Crystal record: AuAgHg2 (Fm-3m)

AuAgHg2 was derived from AuCuZn2 (Fm-3m) by replacing Cu by Sc, then replacing Zn by Ga, then replacing Sc by Ag, then replacing Ga by Hg.

How was it computed?
VASP relaxed the cell in PBE, with PBE PAW potentials (Ag, Au, Hg), a 450 eV cutoff, Gaussian smearing of 0.1 eV. A copy was also relaxed with the machine-learned potential MACE-MPA-0 and PBEsol (GPAW).

Computing times, on virtual CPUs of a shared server
Method | k-points | One run
PBE (VASP) | 9×9×9 | not given
PBEsol (GPAW) | 9×9×9 | 60 s on 2 CPUs
r2SCAN (GPAW) | 9×9×9 | 3.2 min on 2 CPUs
MACE-MPA-0 | n/a | under 1 s on 1 CPU
One run is the wall time to compute the 4-atom cell from scratch, at fixed geometry with those k-points, plus any analysis of its bands, orbitals and charges, which differs between methods.

A machine-learned potential finds that this structure, once disturbed, distorts and gains at least 20 meV per atom. The density of states is a broadened average over interpolated bands, and can be 20% or more from the value at the Fermi level itself. The Fermi velocity is from interpolated bands, which at times puts it 10 to 20% too low.

What does the calculation predict?
Property | PBE | MACE-MPA-0 | PBEsol
Formation energy (eV/atom) | 0.091 | 0.094 | 0.003
Volume per atom (Å³) | 20.39 | 20.29 | 18.91
Density of states at E_F (states/eV per atom) | 0.32 | n/a | 0.28
Highest phonon at Γ (cm⁻¹) | 92 | 94 | n/a
Mean Fermi velocity (10⁵ m/s) | 11.1 | n/a | 12.8

It has no band gap in PBE.

What is known of its stability?
At 0 K, PBE finds almost no stiffness against one strain, though PBE in the program GPAW finds no imaginary vibration at the zone centre. In PBE it is unstable against its elements.

Where are the atoms?
data_AuAgHg2
_symmetry_space_group_name_H-M 'Fm-3m'
_symmetry_Int_Tables_number 225
_cell_length_a 6.884
_cell_length_b 6.884
_cell_length_c 6.884
_cell_angle_alpha 90
_cell_angle_beta 90
_cell_angle_gamma 90
loop_
_atom_site_label
_atom_site_fract_x
_atom_site_fract_y
_atom_site_fract_z
Ag1 0 0 0.5
Hg1 0.25 0.25 0.25
Au1 0 0 0